Computed properties of Co3Ag2Cu2 (I4mm)

The starting structure is that of Cu (I4/mmm), with 3/7 of the Cu replaced by Co and 2/7 of the Cu replaced by Ag in one ordered arrangement.

Method
The geometry is from r2SCAN (VASP, 500 eV cutoff) under symmetry constraints. Single-point runs followed with v2-sregTM (VASP). Values from PBEsol (VASP) and the machine-learned potential SevenNet-l3i5 follow a separate relaxation.

Computing times, on virtual CPUs of a shared Intel Xeon server
Method | k-points | One run
r2SCAN (VASP) | 13×13×13 | not given
PBEsol (VASP) | 13×13×13 | not given
v2-sregTM (VASP) | 13×13×13 | not given
SevenNet-l3i5 | n/a | under 1 s on 1 CPU
PBEsol+DMFT (w2dynamics) | 14×14×14 | 13 min on 16 CPUs
One run is the wall time to compute the 7-atom cell from scratch, at fixed geometry with those k-points, plus any analysis of its bands, orbitals and charges, which differs between methods. DMFT's k-points and times are for primitive cells, which can have fewer atoms, and one run covers its bands and all the iterations of its loop.

r2SCAN tends to overstate a metal's moments. v2-sregTM is a simplified and regularised form of Tao and Mo's meta-GGA. The density of states is a broadened average over interpolated bands, and can be 20% or more from the value at the Fermi level itself. The spins were started parallel, and another order may lie lower.

Properties
Property | r2SCAN | PBEsol | SevenNet-l3i5 | v2-sregTM
Formation energy (eV/atom) | 0.224 | 0.237 | 0.207 | n/a
Spin moment per atom (μB) | 0.78 | 0.68 | n/a | 0.74
Volume per atom (Å³) | 13.04 | 12.55 | 13.60 | n/a
Bulk modulus (GPa) | n/a | n/a | 146 | n/a
Density of states at E_F (states/eV per atom) | 0.47 | 0.91 | n/a | 0.54

It has no band gap in r2SCAN, and the states at the Fermi level are mainly Co d. Dynamical mean-field theory (PBEsol+DMFT in w2dynamics; U = 7.3 eV and J = 0.88 eV on Co d) describes the paramagnet at 600 K. Such results depend on U and J. The paramagnet is a metal whose quasiparticles are damped, so its mass enhancement is rough. It has a mass enhancement of 3.9 and unscreened d moments of up to 1.6 μB.

Stability
At 0 K, SevenNet-l3i5 finds no imaginary vibration at the zone centre. In r2SCAN it is unstable against its elements.

Structure
The crystal is tetragonal (I4mm). Its primitive cell in fractional coordinates:
a, b, c = 2.691, 2.691, 12.743 Å; α, β, γ = 96.06°, 83.94°, 90°
Co 0.8533 0.1467 0.2934
Co 0.1298 0.8702 0.7404
Co 0.5757 0.4243 0.8486
Cu 0.0104 0.9896 0.9792
Cu 0.2878 0.7122 0.4243
Ag 0.4329 0.5671 0.1342
Ag 0.7101 0.2899 0.5799